Relaxed structures: ZnO

A uniaxial stress strained ZnO along [001]. Positive strain is tensile. The atoms and the rest of the lattice relaxed, so that the only stress is the imposed one.

ZnO (F-43m), -2% uniaxial strain along [001], relaxed in PBEsol (Quantum ESPRESSO):
{"group": "I-4m2", "cell": {"a": 3.246, "c": 4.46}, "sites": [["O", "2c", 0, 0.5, 0.25], ["Zn", "2a", 0, 0, 0]]}

ZnO (F-43m), -2% uniaxial strain along [001], relaxed in PBE+D3(BJ) (SIESTA):
{"group": "I-4m2", "cell": {"a": 3.275, "c": 4.494}, "sites": [["O", "2c", 0, 0.5, 0.25], ["Zn", "2a", 0, 0, 0]]}

ZnO (F-43m), -1% uniaxial strain along [001], relaxed in PBEsol (Quantum ESPRESSO):
{"group": "I-4m2", "cell": {"a": 3.232, "c": 4.505}, "sites": [["O", "2d", 0, 0.5, 0.75], ["Zn", "2a", 0, 0, 0]]}

ZnO (F-43m), -1% uniaxial strain along [001], relaxed in PBE+D3(BJ) (SIESTA):
{"group": "I-4m2", "cell": {"a": 3.258, "c": 4.54}, "sites": [["O", "2c", 0, 0.5, 0.25], ["Zn", "2a", 0, 0, 0]]}

ZnO (F-43m), +1% uniaxial strain along [001], relaxed in PBEsol (Quantum ESPRESSO):
{"group": "I-4m2", "cell": {"a": 3.204, "c": 4.596}, "sites": [["O", "2c", 0, 0.5, 0.25], ["Zn", "2a", 0, 0, 0]]}

ZnO (F-43m), +1% uniaxial strain along [001], relaxed in PBE+D3(BJ) (SIESTA):
{"group": "I-4m2", "cell": {"a": 3.228, "c": 4.632}, "sites": [["O", "2c", 0, 0.5, 0.25], ["Zn", "2a", 0, 0, 0]]}

ZnO (F-43m), +2% uniaxial strain along [001], relaxed in PBEsol (Quantum ESPRESSO):
{"group": "I-4m2", "cell": {"a": 3.19, "c": 4.642}, "sites": [["O", "2c", 0, 0.5, 0.25], ["Zn", "2a", 0, 0, 0]]}

ZnO (F-43m), +2% uniaxial strain along [001], relaxed in PBE+D3(BJ) (SIESTA):
{"group": "I-4m2", "cell": {"a": 3.213, "c": 4.678}, "sites": [["O", "2c", 0, 0.5, 0.25], ["Zn", "2a", 0, 0, 0]]}

ZnO (F-43m), +2% uniaxial strain along [001], other dimensions held, relaxed in PBEsol (Quantum ESPRESSO):
{"group": "I-4m2", "cell": {"a": 3.218, "c": 4.642}, "sites": [["O", "2c", 0, 0.5, 0.25], ["Zn", "2a", 0, 0, 0]]}

ZnO (F-43m), +2% uniaxial strain along [001], other dimensions held, relaxed in PBE+D3(BJ) (SIESTA):
{"group": "I-4m2", "cell": {"a": 3.243, "c": 4.678}, "sites": [["O", "2c", 0, 0.5, 0.25], ["Zn", "2a", 0, 0, 0]]}
